Relaxed structures: GeSi2

In GeSi2, every Ge atom was replaced by C or Sn. Each began in the structure of GeSi2, and the atoms and the lattice relaxed within its symmetry.

GeSi2 (P-3m1), relaxed in PBEsol (VASP):
{"group": "P-3m1", "cell": {"a": 3.892, "c": 9.531}, "sites": [["Ge", "2d", "1/3", "2/3", 0.7081], ["Si", "2c", 0, 0, 0.3771], ["Si", "2d", "1/3", "2/3", 0.9603]]}

CSi2 (P-3m1), relaxed in PBEsol (VASP):
{"group": "P-3m1", "cell": {"a": 3.197, "c": 8.641}, "sites": [["C", "2d", "1/3", "2/3", 0.7066], ["Si", "2c", 0, 0, 0.3627], ["Si", "2d", "1/3", "2/3", 0.9257]]}

SnSi2 (P-3m1), relaxed in PBEsol (VASP):
{"group": "P-3m1", "cell": {"a": 4.103, "c": 10.092}, "sites": [["Si", "2c", 0, 0, 0.3844], ["Si", "2d", "1/3", "2/3", 0.966], ["Sn", "2d", "1/3", "2/3", 0.7084]]}

SnSi2 (P-3m1), held on the lattice of GeSi2, relaxed in PBEsol (VASP):
{"group": "P-3m1", "cell": {"a": 3.893, "c": 9.524}, "sites": [["Si", "2c", 0, 0, 0.3837], ["Si", "2d", "1/3", "2/3", 0.9708], ["Sn", "2d", "1/3", "2/3", 0.7127]]}
